BaCo4InO7 (Cmc21)

The starting structure is Materials Project mp-22402.

Method
VASP relaxed the atoms and the lattice in PBE+U, with PBE PAW potentials (O, Co, In_d, Ba_sv_GW), a 520 eV cutoff, Gaussian smearing of 0.05 eV, U = 3.32 eV on Co d and 4×4×2 k-points along the computed cell's own vectors. r2SCAN was run once at that geometry, with no U, from the same starting spins. The spins are collinear and spin–orbit coupling is left out, so no moment has an orbital part. An atom's moment is the part within a sphere round it, so the atoms' moments needn't add up to the cell's. In a test, such moments on V to Ni lay typically 0.2 to 0.4 μB from measured ordered moments. In a test, a search of spin orders like the one below ended with antiparallel spins for three in four known antiferromagnets, and with parallel ones for seven in eight ferromagnets.

Computing times, on virtual CPUs of a shared Intel Xeon server
Method | k-points | Work | Runs | Total CPU time
PBE+U (VASP) | 4×4×2 | 1 cell of 26 atoms, relaxed | 28 | 53 h
r2SCAN (VASP) | 4×4×2 | 1 cell of 26 atoms, fixed geometry | 1 | 7.2 h
A total includes any relaxation, mostly from another method's geometry, and further runs for band edges, spin states, other properties or references, whose cells and meshes can differ.

The PBE+U formation energy is against the pure elements, each relaxed by the same method but with no U on Co. It includes the fitted corrections of Wang et al. (2021) that the Materials Project uses: −0.687 eV for each O and −1.638 eV for each Co. In a test on known compounds, such values lay typically 0.05 eV per atom from measured enthalpies, and over 0.18 in one case of ten. It doesn't show whether the crystal is stable against other compounds.

Structure
The crystal is orthorhombic, Cmc21 (No. 36), with a = 6.326 Å, b = 10.785 Å, c = 10.284 Å. These and the sites are of the conventional cell, and the computed one has 26 atoms.

Element | Site | Position | Spin moment in PBE+U (μB) | Spin moment in r2SCAN (μB)
O | 8b | 0.2443, 0.4235, 0.0019 | 0.00 | 0.02
O | 4a | 0, 0.1735, 0.9975 | 0.22 | 0.25
O | 4a | 0, 0.0016, 0.2435 | 0.11 | 0.09
O | 8b | 0.2599, 0.2316, 0.2377 | 0.14 | 0.08
O | 4a | 0, 0.4798, 0.2735 | −0.10 | −0.16
Co | 8b | 0.2462, 0.4074, 0.1888 | −2.56 | −2.49
Co | 4a | 0, 0.1698, 0.1836 | 2.91 | 2.74
Co | 4a | 0, 0.0004, 0.4363 | 2.65 | 2.65
In | 4a | 0, 0.6561, 0.3783 | 0.01 | 0.01
Ba | 4a | 0, 0.6544, 0.0073 | 0.00 | 0.00

Results
Net spin moment of the 26-atom cell: PBE+U gives 2.00 μB, r2SCAN gives 1.68 μB
Formation energy: PBE+U gives −1.723 eV/atom
Volume: PBE+U gives 13.49 Å³ per atom

In PBE+U the state given has antiparallel spins that don't cancel, and a gap at the computed k-points. Its spins started with sizes of 0.6 μB on Co. The crystal was first relaxed from a start with parallel spins, and two other patterns of signs were then tried at that geometry. The lower lay 78 meV per atom of Co below the first state, so it was relaxed in its turn and is the one given. The first had parallel spins, with a net moment of 22.00 μB for this cell. An order that wasn't tried may lie lower. The relaxation kept the symmetry of the atoms and their starting spins. Any distortions of under 0.02 Å were then averaged out. The crystal started in the space group P63mc and ended in Cmc21. That change may belong to this one state at 0 K, and need not be seen in a sample.